Computed properties of KLiTlSb (R3m)

This crystal was modelled from RbLiTlSb (R3m) by replacing Rb by K.

We optimised the atoms and lattice with plane-wave r2SCAN in VASP, keeping the symmetry. We then ran the hybrid HSE06 (VASP) on the result. For comparison we relaxed it with PBEsol (VASP).

Computing times, on virtual CPUs of a shared Intel Xeon server
Method | k-points | One run
r2SCAN (VASP) | 10×10×10 | not given
PBEsol (VASP) | 10×10×10 | not given
SCAN (GPAW) | 10×10×10 | 8.3 min on 4 CPUs
r2SCAN-L (VASP) | 10×10×10 | not given
HSE06 (VASP) | 10×10×10 | not given
HSE12 (VASP) | 5×5×5 | not given
One run is the wall time to compute the 4-atom cell from scratch, at fixed geometry with those k-points, plus any analysis of its bands, orbitals and charges, which differs between methods. HSE06 (VASP) takes its exact exchange from every second k-point along each axis.

Spin-orbit coupling is left out of the properties listed below, though the crystal holds Sb and Tl. For the thermal conductivity, force constants were fitted to randomly displaced supercells, with k-meshes of their own, for the phonons' Boltzmann equation with three-phonon, four-phonon and isotope scattering. The crystal is perfect, ordered and at its 0 K volume, and conduction and scattering by electrons are left out. With r2SCAN or PBEsol, half of about 90 measured crystals came within a fifth and nine in ten within a factor of 2, not counting the softest and most anharmonic, for which no value is given. Heat that tunnels between modes is added, by Wigner's formula. Where no program gave Born charges under r2SCAN, PBEsol's were used, which in eleven tests changed a value by up to 4%. A random alloy can conduct several times less than an ordered one, and tens of times less if its masses differ widely.

The crystal is trigonal (R3m). Its primitive cell in extended XYZ format, in Å:
4
Lattice="2.3681 4.1017 0 -2.3681 4.1017 0 0 -2.7345 6.6772" pbc="T T T"
Li 0 5.469 2.558
K 0 0 0.013
Sb 0 2.734 2.467
Tl 0 0 4.199

Property | r2SCAN | HSE06 | PBEsol
Band gap (eV) | 0.52 | 0.61 | 0.20
Formation energy (eV/atom) | −0.488 | n/a | −0.369
Volume per atom (Å³) | 32.43 | n/a | 31.40
Mean lattice thermal conductivity at 300 K (W/(m K)) | 0.638 | n/a | 0.592

In r2SCAN the gap is indirect; the valence edge is mainly Sb p and Tl s.

At 0 K, PBEsol finds no imaginary vibration at the zone centre.